Computed properties of CdNSe3 (C2/m)

CdNSe3 was derived from ZnNTe3 (C2/m; itself made from ZnPS3 by substitution) by replacing Te by Se, then replacing Zn by Cd.

Method
We optimised the atoms and lattice with plane-wave PBE+D3(BJ) in VASP, keeping the symmetry.

Computing times, on virtual CPUs of a shared server
Method | k-points | One run
PBE+D3(BJ) (VASP) | 7×7×5 | 4 min on 2 CPUs
One run is the wall time to compute the 10-atom cell from scratch, at fixed geometry with those k-points, plus any analysis of its bands, orbitals and charges, which differs between methods.

A machine-learned potential finds that this structure, once disturbed, distorts and gains at least 54 meV per atom. The density of states is a broadened average over interpolated bands, and can be 20% or more from the value at the Fermi level itself.

Structure
Monoclinic, C2/m (No. 12), with a = 6.150 Å, b = 10.639 Å, c = 7.011 Å, β = 109.4°
N 4i (0.081, 0, 0.210)
Cd 4g (0, 0.3314, 0)
Se 8j (0.253, 0.1491, 0.275), 4i (0.197, 0, 0.732)

Properties
Property | PBE+D3(BJ)
Formation energy (eV/atom) | 0.285
Volume per atom (Å³) | 21.64
Density of states at E_F (states/eV per atom) | 0.28

It has no band gap in PBE+D3(BJ), and the states at the Fermi level are mainly Se p.

Stability
In PBE+D3(BJ) it is unstable against its elements.